Relaxed structures: Ca2AuNi3Ge4

One point defect at a time was put into Ca2AuNi3Ge4: Ge-on-Ni antisite (4-fold site); Au-on-Ni antisite (5-fold site). The perfect cell has 30 atoms. Its lattice was held, and the atoms relaxed.

Ca2AuNi3Ge4 (P-4m2), relaxed in r2SCAN:
{"group": "P-4m2", "cell": {"a": 4.16, "c": 9.837}, "sites": [["Au", "1b", 0.5, 0.5, 0], ["Ca", "2g", 0, 0.5, 0.744], ["Ge", "1c", 0.5, 0.5, 0.5], ["Ge", "1d", 0, 0, 0.5], ["Ge", "2g", 0, 0.5, 0.145], ["Ni", "1a", 0, 0, 0], ["Ni", "2g", 0, 0.5, 0.382]]}

Ca2AuNi3Ge4 (P-4m2), relaxed in PBEsol:
{"group": "P-4m2", "cell": {"a": 4.13, "c": 9.81}, "sites": [["Au", "1b", 0.5, 0.5, 0], ["Ca", "2g", 0, 0.5, 0.7439], ["Ge", "1c", 0.5, 0.5, 0.5], ["Ge", "1d", 0, 0, 0.5], ["Ge", "2g", 0, 0.5, 0.1451], ["Ni", "1a", 0, 0, 0], ["Ni", "2g", 0, 0.5, 0.381]]}

Ca2AuNi3Ge4 (P-4m2), relaxed in r2SCAN+rVV10:
{"group": "P-4m2", "cell": {"a": 4.14, "c": 9.815}, "sites": [["Au", "1b", 0.5, 0.5, 0], ["Ca", "2g", 0, 0.5, 0.7439], ["Ge", "1c", 0.5, 0.5, 0.5], ["Ge", "1d", 0, 0, 0.5], ["Ge", "2g", 0, 0.5, 0.1453], ["Ni", "1a", 0, 0, 0], ["Ni", "2g", 0, 0.5, 0.3817]]}

A neutral Ge-on-Ni antisite (4-fold site) in Ca2AuNi3Ge4 (P-4m2), 30-atom cell, relaxed in r2SCAN:
{"group": "C222", "cell": {"a": 5.883, "b": 17.649, "c": 9.837}, "sites": [["Au", "2b", 0, 0.5, 0], ["Au", "4g", 0, 0.1698, 0], ["Ca", "4k", 0.25, 0.25, 0.741], ["Ca", "8l", 0.2426, 0.0823, 0.2575], ["Ge", "2a", 0, 0, 0], ["Ge", "2c", 0, 0.5, 0.5], ["Ge", "2d", 0, 0, 0.5], ["Ge", "4h", 0, 0.1665, 0.5], ["Ge", "4h", 0, 0.3339, 0.5], ["Ge", "4k", 0.25, 0.25, 0.1492], ["Ge", "8l", 0.2296, 0.4094, 0.8482], ["Ni", "4g", 0, 0.3325, 0], ["Ni", "4k", 0.25, 0.25, 0.3848], ["Ni", "8l", 0.2497, 0.0831, 0.6159]]}

A neutral Ge-on-Ni antisite (4-fold site) in Ca2AuNi3Ge4 (P-4m2), 30-atom cell, relaxed in PBEsol:
{"group": "C222", "cell": {"a": 5.84, "b": 17.521, "c": 9.81}, "sites": [["Au", "2b", 0, 0.5, 0], ["Au", "4g", 0, 0.1688, 0], ["Ca", "4k", 0.25, 0.25, 0.7409], ["Ca", "8l", 0.2418, 0.0822, 0.2577], ["Ge", "2a", 0, 0, 0], ["Ge", "2c", 0, 0.5, 0.5], ["Ge", "2d", 0, 0, 0.5], ["Ge", "4h", 0, 0.1666, 0.5], ["Ge", "4h", 0, 0.3337, 0.5], ["Ge", "4k", 0.25, 0.25, 0.1488], ["Ge", "8l", 0.2274, 0.4089, 0.8478], ["Ni", "4g", 0, 0.3316, 0], ["Ni", "4k", 0.25, 0.25, 0.3834], ["Ni", "8l", 0.2498, 0.0832, 0.6166]]}

A neutral Ge-on-Ni antisite (4-fold site) in Ca2AuNi3Ge4 (P-4m2), 30-atom cell, relaxed in r2SCAN+rVV10:
{"group": "C222", "cell": {"a": 5.855, "b": 17.565, "c": 9.815}, "sites": [["Au", "2b", 0, 0.5, 0], ["Au", "4g", 0, 0.1697, 0], ["Ca", "4k", 0.25, 0.25, 0.7408], ["Ca", "8l", 0.2425, 0.0822, 0.2575], ["Ge", "2a", 0, 0, 0], ["Ge", "2c", 0, 0.5, 0.5], ["Ge", "2d", 0, 0, 0.5], ["Ge", "4h", 0, 0.1664, 0.5], ["Ge", "4h", 0, 0.3339, 0.5], ["Ge", "4k", 0.25, 0.25, 0.1496], ["Ge", "8l", 0.2294, 0.4094, 0.848], ["Ni", "4g", 0, 0.3323, 0], ["Ni", "4k", 0.25, 0.25, 0.3845], ["Ni", "8l", 0.2497, 0.0831, 0.6163]]}

A neutral Au-on-Ni antisite (5-fold site) in Ca2AuNi3Ge4 (P-4m2), 30-atom cell, relaxed in r2SCAN:
30
Lattice="4.16 4.16 0 -8.32 4.16 0 0 0 9.8371" pbc="T T T"
Au -2.219 2.11 0.037
Ni -0.013 4.221 0.04
Au -6.101 6.21 0.037
Ni -4.147 8.259 0.04
Ge -6.256 4.139 1.434
Ge -2.064 4.181 1.434
Ge 2.08 4.16 1.404
Ca -4.196 2.12 2.487
Ca 0 2.08 2.501
Ca -4.124 6.2 2.487
Ni -6.24 4.159 3.746
Ni -2.08 4.161 3.746
Ni 2.08 4.16 3.711
Ge -2.183 2.074 4.821
Ge 0.006 4.261 4.821
Ge -6.138 6.246 4.821
Ge -4.166 8.219 4.821
Ge -4.16 4.16 4.905
Ge -2.08 6.24 4.904
Ni -4.176 2.093 6.071
Ni -4.144 6.227 6.071
Au 0 2.08 6.251
Ca -6.232 4.163 7.318
Ca -2.088 4.157 7.318
Ca 2.08 4.16 7.357
Ge -4.121 6.229 8.371
Ge -0.039 6.251 8.371
Ge 0 2.08 8.748
Ni -4.16 4.16 9.821
Au -2.08 6.24 9.823

A neutral Au-on-Ni antisite (5-fold site) in Ca2AuNi3Ge4 (P-4m2), 30-atom cell, relaxed in PBEsol:
30
Lattice="4.1298 4.1298 0 -8.2597 4.1298 0 0 0 9.8098" pbc="T T T"
Au -2.21 2.1 0.039
Ni -0.022 4.203 0.04
Au -6.05 6.159 0.039
Ni -4.107 8.187 0.04
Ge -6.205 4.105 1.435
Ge 2.065 4.13 1.394
Ge -2.055 4.154 1.435
Ca -4.164 2.101 2.487
Ca 0 2.065 2.482
Ca -4.096 6.158 2.487
Ni -6.193 4.128 3.727
Ni -2.067 4.132 3.727
Ni 2.065 4.13 3.685
Ge -2.151 2.058 4.808
Ge 0.007 4.214 4.807
Ge -6.108 6.201 4.808
Ge -4.137 8.175 4.807
Ge -4.13 4.13 4.892
Ge -2.065 6.195 4.891
Ni -4.141 2.072 6.056
Ni -4.119 6.187 6.056
Au 0 2.065 6.258
Ca -6.185 4.131 7.296
Ca -2.074 4.128 7.296
Ca 2.065 4.13 7.346
Ge -4.089 6.18 8.339
Ge -0.041 6.209 8.339
Ge 0 2.065 8.735
Ni -4.13 4.13 9.793
Au -2.065 6.195 9.795

A neutral Au-on-Ni antisite (5-fold site) in Ca2AuNi3Ge4 (P-4m2), 30-atom cell, relaxed in r2SCAN+rVV10:
30
Lattice="4.14 4.14 0 -8.28 4.14 0 0 0 9.8148" pbc="T T T"
Au -2.208 2.101 0.037
Ni -0.014 4.202 0.04
Au -6.072 6.179 0.037
Ni -4.126 8.218 0.04
Ge -6.225 4.119 1.434
Ge 2.07 4.14 1.403
Ge -2.055 4.161 1.434
Ca -4.174 2.109 2.483
Ca 0 2.07 2.494
Ca -4.106 6.171 2.483
Ni -6.209 4.139 3.735
Ni -2.071 4.141 3.735
Ni 2.07 4.14 3.7
Ge -2.169 2.064 4.811
Ge 0.006 4.237 4.81
Ge -6.111 6.216 4.811
Ge -4.146 8.183 4.81
Ge -4.14 4.14 4.895
Ge -2.07 6.21 4.893
Ni -4.155 2.082 6.06
Ni -4.125 6.198 6.06
Au 0 2.07 6.239
Ca -6.202 4.143 7.301
Ca -2.078 4.137 7.301
Ca 2.07 4.14 7.341
Ge -4.102 6.2 8.348
Ge -0.038 6.22 8.348
Ge 0 2.07 8.723
Ni -4.14 4.14 9.799
Au -2.07 6.21 9.801
